Computed properties of GePb2C2Sn (I-4m2)

This crystal was built from GeSi2C2Sn (I-4m2; itself made from SiC by substitution) by replacing Si by Pb.

Our DFT code relaxed the cell in PBEsol, with our DFT code's soft PAW datasets, plane waves to 420 eV, Gaussian smearing of 0.1 eV. A copy was also relaxed with the hybrid HSE06 (our DFT code).

Computing times, on virtual CPUs of a shared AMD EPYC server
Method | k-points | One run
PBEsol (our DFT code) | 10×10×10 | 62 s on 1 CPU
r2SCAN (our DFT code) | 10×10×10 | 56 s on 1 CPU
HISS (our DFT code) | 8×8×8 | 62 s on 8 CPUs
HSE06 (our DFT code) | 8×8×8 | 58 s on 8 CPUs
One run is the wall time to compute the 6-atom cell from scratch, at fixed geometry with those k-points, plus any analysis of its bands, orbitals and charges, which differs between methods.

The cell's proportions changed by 24% as it relaxed. A machine-learned potential finds that this structure, once disturbed, distorts and gains at least 82 meV per atom. The formation energy's elemental references include diamond-cubic C. HSE06 tends to make a metal's bands too wide and its moments too large, so a GGA is often nearer to measurement. The density of states is a broadened average over interpolated bands, and can be 20% or more from the value at the Fermi level itself.

The crystal is tetragonal (I-4m2). Its primitive cell in JSON:
{"lattice_angstrom": [[0.0, -3.6283, 0.0], [-3.6283, 0.0, 0.0], [1.8142, -1.8142, -9.8628]], "species": ["C", "C", "Pb", "Pb", "Ge", "Sn"], "fractional": [[0.8121, 0.1879, 0.3758], [0.1879, 0.8121, 0.6242], [0.1168, 0.3832, 0.7664], [0.3832, 0.1168, 0.2336], [0.5, 0.5, 0.0], [0.75, 0.75, 0.5]]}

At 0 K, PBEsol finds it unstable against strain, though local-orbital LDA in the program SIESTA finds no imaginary vibration at the zone centre. In PBEsol it is unstable against its elements.

Formation energy (eV/atom): PBEsol gives 0.991, HSE06 gives 1.073
Volume per atom (Å³): PBEsol gives 21.64, HSE06 gives 21.90
Density of states at E_F (states/eV per atom): PBEsol gives 0.43, HSE06 gives 0.36
Highest phonon at Γ (cm⁻¹): PBEsol gives 552, HSE06 gives 591

It has no band gap in PBEsol. It has none in HISS or HSE06 either. OFR2 in the program VASP has no result, as it relaxes the crystal to another structure.